Trigonal Pb3Ge3WO12 from first principles

The starting structure is that of In6WO12 (R-3), with In replaced by equal parts of Pb and Ge in one ordered arrangement.

The geometry is from PBEsol (Quantum ESPRESSO, 80 Ry cutoff) under symmetry constraints. Single-point runs followed with the hybrid PBE0@PBE (GPAW). Values from the machine-learned potential PET-OMat-S follow a separate relaxation.

Computing times, on virtual CPUs of a shared server
Method | k-points | One run
PBEsol (Quantum ESPRESSO) | 4×4×4 | 6 min on 8 CPUs
PBE0@PBE (GPAW) | 2×2×2 | not given
PET-OMat-S | n/a | under 1 s on 1 CPU
One run is the wall time to compute the 19-atom cell from scratch, at fixed geometry with those k-points, plus any analysis of its bands, orbitals and charges, which differs between methods.

Spin-orbit coupling is left out of the properties listed below, though the crystal holds Pb and W.

Trigonal, R3 (No. 146, hexagonal axes), with a = 11.409 Å, c = 8.644 Å
O 9b (0.0268, 0.4032, 0.061), 9b (0.1513, 0.1372, 0.378), 9b (0.1430, 0.0026, 0.106), 9b (0.6464, 0.1846, 0.187)
Ge 9b (0.0152, 0.1584, 0.308)
W 3a (0, 0, 0.950)
Pb 9b (0.0207, 0.4921, 0.310)

Ge has 4 O at 1.73 to 1.80 Å; Pb has 4 O at 2.37 to 2.44 Å; W has 6 O at 1.80 to 2.11 Å.

Property | Method and value
Band gap (eV) | PBEsol gives 3.63, PBE0@PBE gives 5.63
Formation energy (eV/atom) | PBEsol gives −1.635
Volume per atom (Å³) | PBEsol gives 17.09, PET-OMat-S gives 18.12
Bulk modulus (GPa) | PET-OMat-S gives 27

In PBEsol the gap is indirect; the valence edge is mainly O p and Pb s.

At 0 K, PET-OMat-S finds no imaginary vibration at the zone centre.